Relaxed structures: GeSi2O6

In GeSi2O6, every Ge atom was replaced by Zr or Sn. Each began in the structure of GeSi2O6, and the atoms and the lattice relaxed within its symmetry.

ZrSi2O6 (C222), held on the lattice of GeSi2O6, relaxed in r2SCAN (VASP):
{"group": "C222", "cell": {"a": 5.119, "b": 9.026, "c": 5.658}, "sites": [["O", "4g", 0, 0.2655, 0], ["O", "8l", 0.2362, 0.1053, 0.6782], ["Si", "4k", 0.25, 0.25, 0.8381], ["Zr", "2c", 0, 0.5, 0.5]]}

ZrSi2O6 (C222), held on the lattice of GeSi2O6, relaxed in PBE (GPAW):
{"group": "C222", "cell": {"a": 5.197, "b": 9.141, "c": 5.725}, "sites": [["O", "4g", 0, 0.2568, 0], ["O", "8l", 0.2451, 0.1049, 0.678], ["Si", "4k", 0.25, 0.25, 0.8376], ["Zr", "2c", 0, 0.5, 0.5]]}
